BaSrCa2C8 (P2/m)

BaSrCa2C8 was modelled from SrCaC4 (C2/m; itself made from CaC2 by substitution) by replacing 50% of the Sr by Ba in an ordered pattern.

Method
PBE: plane-wave DFT (our DFT code), gave the structure
HSE06@PBE: hybrid DFT (GPAW), at the PBE geometry
MACE-MPA-0: machine-learned potential, relaxed for itself
r2SCAN: meta-GGA DFT (our DFT code), at the PBE geometry

Computing times, on virtual CPUs of a shared Intel Xeon (Granite Rapids) server
Method | k-points | One run
PBE (our DFT code) | 6×4×3 | 36 s on 1 CPU
r2SCAN (our DFT code) | 6×4×3 | 32 s on 1 CPU
HSE06@PBE (GPAW) | 3×2×2 | not given
MACE-MPA-0 | n/a | under 1 s on 1 CPU
One run is the wall time to compute the 12-atom cell from scratch, at fixed geometry with those k-points, plus any analysis of its bands, orbitals and charges, which differs between methods.

The HSE06@PBE k-mesh misses a band edge, which was reached by a step of 0.38 eV along the PBE bands. The formation energy's elemental references include diamond-cubic C.

Structure
Monoclinic, P2/m (No. 10), with a = 7.322 Å, b = 4.075 Å, c = 8.364 Å, β = 115.8°
C 2m (0.607, 0, 0.322), 2n (0.107, 1/2, 0.798), 2m (0.440, 0, 0.185), 2n (0.076, 1/2, 0.316)
Ca 1c (0, 0, 1/2), 1e (1/2, 1/2, 0)
Ba 1a (0, 0, 0)
Sr 1h (1/2, 1/2, 1/2)

Properties
Band gap (eV): PBE gives 1.88, HSE06@PBE gives 3.16, r2SCAN gives 2.20
Formation energy (eV/atom): PBE gives −0.042, MACE-MPA-0 gives −0.028
Volume per atom (Å³): PBE gives 18.73, MACE-MPA-0 gives 18.68
Harmonic-mean electron mass (m_e): PBE gives 0.531, r2SCAN gives 0.515
Long-wavelength refractive index: PBE gives 1.94, r2SCAN gives 1.89

In PBE the gap is indirect; the valence edge is mainly C p; the conduction edge is mainly C p, Ca d and Ba d.

Stability
At 0 K, PBE finds it unstable, with imaginary vibration at the zone centre (down to 25i cm⁻¹).